Ta4CrMn3 (P4/mmm)

Ta4CrMn3 was built from V4CrMn3 (P4/mmm) by replacing V by Mo, then replacing Mo by Ta.

Method
The geometry is from PBEsol (VASP, 500 eV cutoff) under symmetry constraints. Single-point runs followed with rMS-RPBEl (VASP). Values from the machine-learned potential PET-OMat-S follow a separate relaxation.

Computing times, on virtual CPUs of a shared AMD EPYC server
Method | k-points | One run
PBEsol (VASP) | 13×13×3 | 2.1 min on 12 CPUs
rMS-RPBEl (VASP) | 13×13×3 | 7.3 min on 4 CPUs
PET-OMat-S | n/a | under 1 s on 1 CPU
One run is the wall time to compute the 8-atom cell from scratch, at fixed geometry with those k-points, plus any analysis of its bands, orbitals and charges, which differs between methods.

The formation energy's elemental references include antiferromagnetic fcc Mn. rMS-RPBEl is a regularised meta-GGA “made simple”, meant for molecules on metals. The density of states is a broadened average over interpolated bands, and can be 20% or more from the value at the Fermi level itself. The spins were started parallel, and another order may lie lower.

Structure
data_Ta4CrMn3
_symmetry_space_group_name_H-M 'P4/mmm'
_symmetry_Int_Tables_number 123
_cell_length_a 3.033
_cell_length_b 3.033
_cell_length_c 12.164
_cell_angle_alpha 90
_cell_angle_beta 90
_cell_angle_gamma 90
loop_
_atom_site_label
_atom_site_fract_x
_atom_site_fract_y
_atom_site_fract_z
Ta1 0 0 0.1263
Ta2 0 0 0.3755
Cr1 0.5 0.5 0
Mn1 0.5 0.5 0.5
Mn2 0.5 0.5 0.2523

Stability
At 0 K, PET-OMat-S finds no imaginary vibration in a supercell of 32 atoms.

Properties
Formation energy (eV/atom): PBEsol gives −0.215, PET-OMat-S gives −0.233
Spin moment per atom (μB): PBEsol gives 0.06, rMS-RPBEl gives 0.07
Volume per atom (Å³): PBEsol gives 13.99, PET-OMat-S gives 14.48
Bulk modulus (GPa): PET-OMat-S gives 226
Density of states at E_F (states/eV per atom): PBEsol gives 0.58, rMS-RPBEl gives 0.43

It has no band gap in PBEsol, and the states at the Fermi level are mainly Mn d and Cr d.